Relaxed structures: Mg2Pb4S3Se3

In Mg2Pb4S3Se3, every Pb atom was replaced by Ge or Cd. Each began in the structure of Mg2Pb4S3Se3, and the atoms and the lattice relaxed within its symmetry.

Mg2Pb4S3Se3 (Cm), relaxed in PBEsol:
{"group": "Cm", "cell": {"a": 21.501, "b": 4.075, "c": 7.038, "beta": 108.98}, "sites": [["Mg", "2a", 0.0011, 0.5, 0.4977], ["Mg", "2a", 0.4994, 0.5, 0.0032], ["Pb", "2a", 0.1596, 0.5, 0.3287], ["Pb", "2a", 0.1626, 0, 0.8281], ["Pb", "2a", 0.3349, 0.5, 0.1822], ["Pb", "2a", 0.3434, 0, 0.6628], ["S", "2a", 0.0683, 0, 0.4001], ["S", "2a", 0.2458, 0, 0.2463], ["S", "2a", 0.4342, 0.5, 0.6003], ["Se", "2a", 0.0693, 0.5, 0.9027], ["Se", "2a", 0.254, 0.5, 0.752], ["Se", "2a", 0.4275, 0, 0.096]]}

Mg2Pb4S3Se3 (Cm), relaxed in r2SCAN:
{"group": "Cm", "cell": {"a": 21.805, "b": 4.106, "c": 7.075, "beta": 108.7}, "sites": [["Mg", "2a", 0.0013, 0.5, 0.4982], ["Mg", "2a", 0.4997, 0.5, 0.0033], ["Pb", "2a", 0.1589, 0.5, 0.3281], ["Pb", "2a", 0.1632, 0, 0.8299], ["Pb", "2a", 0.3343, 0.5, 0.1802], ["Pb", "2a", 0.3446, 0, 0.6658], ["S", "2a", 0.0668, 0, 0.3961], ["S", "2a", 0.2444, 0, 0.243], ["S", "2a", 0.435, 0.5, 0.6036], ["Se", "2a", 0.07, 0.5, 0.9037], ["Se", "2a", 0.2548, 0.5, 0.7532], ["Se", "2a", 0.427, 0, 0.095]]}

Mg2Pb4S3Se3 (Cm), relaxed in HISS:
{"group": "Cm", "cell": {"a": 21.726, "b": 4.097, "c": 7.037, "beta": 108.46}, "sites": [["Mg", "2a", 0.0016, 0.5, 0.4988], ["Mg", "2a", 0.4999, 0.5, 0.0032], ["Pb", "2a", 0.1581, 0.5, 0.327], ["Pb", "2a", 0.1642, 0, 0.8326], ["Pb", "2a", 0.3333, 0.5, 0.1775], ["Pb", "2a", 0.3459, 0, 0.6682], ["S", "2a", 0.0657, 0, 0.3919], ["S", "2a", 0.2425, 0, 0.239], ["S", "2a", 0.4359, 0.5, 0.6079], ["Se", "2a", 0.0715, 0.5, 0.9058], ["Se", "2a", 0.256, 0.5, 0.7551], ["Se", "2a", 0.4253, 0, 0.0931]]}

Mg2Ge4S3Se3 (Cm), relaxed in r2SCAN:
{"group": "Cm", "cell": {"a": 20.027, "b": 3.866, "c": 7.004, "beta": 109.68}, "sites": [["Ge", "2a", 0.1671, 0.5, 0.0234], ["Ge", "2a", 0.1672, 0, 0.5419], ["Ge", "2a", 0.3288, 0.5, 0.5374], ["Ge", "2a", 0.3393, 0, 0.037], ["Mg", "2a", 0.0029, 0.5, 0.496], ["Mg", "2a", 0.4976, 0.5, 0.0003], ["S", "2a", 0.0769, 0, 0.7046], ["S", "2a", 0.2497, 0.5, 0.739], ["S", "2a", 0.4205, 0.5, 0.2296], ["Se", "2a", 0.0788, 0.5, 0.2199], ["Se", "2a", 0.2497, 0, 0.2381], ["Se", "2a", 0.4215, 0, 0.7329]]}

Mg2Ge4S3Se3 (Cm), relaxed in HISS:
{"group": "Cm", "cell": {"a": 19.916, "b": 3.852, "c": 7.084, "beta": 109.68}, "sites": [["Ge", "2a", 0.161, 0.5, 0.9587], ["Ge", "2a", 0.1705, 0, 0.4576], ["Ge", "2a", 0.3323, 0.5, 0.4581], ["Ge", "2a", 0.3327, 0, 0.974], ["Mg", "2a", 0.004, 0, 0.9943], ["Mg", "2a", 0.496, 0, 0.5008], ["S", "2a", 0.0808, 0, 0.7704], ["S", "2a", 0.2504, 0, 0.2643], ["S", "2a", 0.4219, 0.5, 0.3028], ["Se", "2a", 0.0784, 0.5, 0.2681], ["Se", "2a", 0.2504, 0.5, 0.765], ["Se", "2a", 0.4217, 0, 0.7858]]}

Mg2Cd4S3Se3 (Cm), relaxed in PBEsol:
{"group": "Cm", "cell": {"a": 20.033, "b": 3.861, "c": 6.687, "beta": 109.43}, "sites": [["Cd", "2a", 0.1631, 0.5, 0.9909], ["Cd", "2a", 0.1663, 0, 0.5048], ["Cd", "2a", 0.3312, 0.5, 0.4793], ["Cd", "2a", 0.3393, 0, 0.0244], ["Mg", "2a", 0.0013, 0.5, 0.5071], ["Mg", "2a", 0.4986, 0.5, 0.9934], ["S", "2a", 0.0764, 0, 0.7454], ["S", "2a", 0.2511, 0, 0.2453], ["S", "2a", 0.425, 0.5, 0.2589], ["Se", "2a", 0.0817, 0.5, 0.246], ["Se", "2a", 0.2499, 0.5, 0.7561], ["Se", "2a", 0.4161, 0, 0.7484]]}

Mg2Cd4S3Se3 (Cm), relaxed in r2SCAN:
{"group": "Cm", "cell": {"a": 20.22, "b": 3.89, "c": 6.738, "beta": 109.41}, "sites": [["Cd", "2a", 0.1632, 0.5, 0.9918], ["Cd", "2a", 0.1661, 0, 0.5035], ["Cd", "2a", 0.3317, 0.5, 0.4813], ["Cd", "2a", 0.3391, 0, 0.0228], ["Mg", "2a", 0.0012, 0.5, 0.5067], ["Mg", "2a", 0.4988, 0.5, 0.9936], ["S", "2a", 0.0764, 0, 0.7447], ["S", "2a", 0.2508, 0, 0.2464], ["S", "2a", 0.4245, 0.5, 0.2586], ["Se", "2a", 0.0805, 0.5, 0.2453], ["Se", "2a", 0.25, 0.5, 0.7555], ["Se", "2a", 0.4177, 0, 0.7499]]}

Mg2Cd4S3Se3 (Cm), relaxed in HISS:
{"group": "Cm", "cell": {"a": 20.148, "b": 3.877, "c": 6.719, "beta": 109.4}, "sites": [["Cd", "2a", 0.1607, 0.5, 0.9768], ["Cd", "2a", 0.1685, 0, 0.5191], ["Cd", "2a", 0.3339, 0.5, 0.4962], ["Cd", "2a", 0.3369, 0, 0.0086], ["Mg", "2a", 0.0013, 0, 0.0065], ["Mg", "2a", 0.4988, 0, 0.4932], ["S", "2a", 0.0756, 0, 0.7416], ["S", "2a", 0.2485, 0.5, 0.7535], ["S", "2a", 0.4237, 0.5, 0.2551], ["Se", "2a", 0.0826, 0.5, 0.2501], ["Se", "2a", 0.2505, 0, 0.2448], ["Se", "2a", 0.4189, 0, 0.7546]]}

Mg2Cd4S3Se3 (Cm), held on the lattice of Mg2Pb4S3Se3, relaxed in HSE06:
{"group": "Cm", "cell": {"a": 21.716, "b": 4.106, "c": 7.084, "beta": 108.83}, "sites": [["Cd", "2a", 0.1288, 0.5, 0.3298], ["Cd", "2a", 0.188, 0, 0.9323], ["Cd", "2a", 0.3061, 0, 0.6484], ["Cd", "2a", 0.3582, 0.5, 0.2546], ["Mg", "2a", 0.0131, 0.5, 0.5619], ["Mg", "2a", 0.4758, 0.5, 0.9764], ["S", "2a", 0.0549, 0, 0.3303], ["S", "2a", 0.2871, 0, 0.2655], ["S", "2a", 0.4515, 0.5, 0.6011], ["Se", "2a", 0.1068, 0.5, 0.9296], ["Se", "2a", 0.2271, 0.5, 0.6713], ["Se", "2a", 0.4027, 0, 0.9988]]}

Mg2Cd4S3Se3 (Cm), held on the lattice of Mg2Pb4S3Se3, relaxed in PBEsol:
{"group": "Cm", "cell": {"a": 21.501, "b": 4.075, "c": 7.038, "beta": 108.98}, "sites": [["Cd", "2a", 0.1318, 0.5, 0.3374], ["Cd", "2a", 0.1862, 0, 0.9297], ["Cd", "2a", 0.3085, 0, 0.6487], ["Cd", "2a", 0.3568, 0.5, 0.2414], ["Mg", "2a", 0.0103, 0.5, 0.5471], ["Mg", "2a", 0.4811, 0.5, 0.9758], ["S", "2a", 0.0565, 0, 0.3394], ["S", "2a", 0.2855, 0, 0.2644], ["S", "2a", 0.4476, 0.5, 0.595], ["Se", "2a", 0.103, 0.5, 0.9327], ["Se", "2a", 0.2285, 0.5, 0.6836], ["Se", "2a", 0.4041, 0, 0.0047]]}

Mg2Cd4S3Se3 (Cm), held on the lattice of Mg2Pb4S3Se3, relaxed in r2SCAN:
{"group": "Cm", "cell": {"a": 21.803, "b": 4.106, "c": 7.076, "beta": 108.71}, "sites": [["Cd", "2a", 0.1311, 0.5, 0.332], ["Cd", "2a", 0.1867, 0, 0.9248], ["Cd", "2a", 0.3086, 0, 0.6507], ["Cd", "2a", 0.3563, 0.5, 0.2504], ["Mg", "2a", 0.0119, 0.5, 0.5564], ["Mg", "2a", 0.4774, 0.5, 0.9781], ["S", "2a", 0.0564, 0, 0.3352], ["S", "2a", 0.2847, 0, 0.2644], ["S", "2a", 0.4494, 0.5, 0.5991], ["Se", "2a", 0.1049, 0.5, 0.9279], ["Se", "2a", 0.2288, 0.5, 0.6765], ["Se", "2a", 0.4038, 0, 0.0046]]}

Mg2Cd4S3Se3 (Cm), held on the lattice of Mg2Pb4S3Se3, relaxed in HISS:
{"group": "Cm", "cell": {"a": 21.702, "b": 4.097, "c": 7.048, "beta": 108.6}, "sites": [["Cd", "2a", 0.1289, 0.5, 0.3294], ["Cd", "2a", 0.1883, 0, 0.9343], ["Cd", "2a", 0.3056, 0, 0.649], ["Cd", "2a", 0.3577, 0.5, 0.2567], ["Mg", "2a", 0.0132, 0.5, 0.562], ["Mg", "2a", 0.4752, 0.5, 0.9765], ["S", "2a", 0.0555, 0, 0.3295], ["S", "2a", 0.2871, 0, 0.2656], ["S", "2a", 0.4513, 0.5, 0.5999], ["Se", "2a", 0.1076, 0.5, 0.9296], ["Se", "2a", 0.2273, 0.5, 0.6694], ["Se", "2a", 0.4023, 0, 0.9979]]}
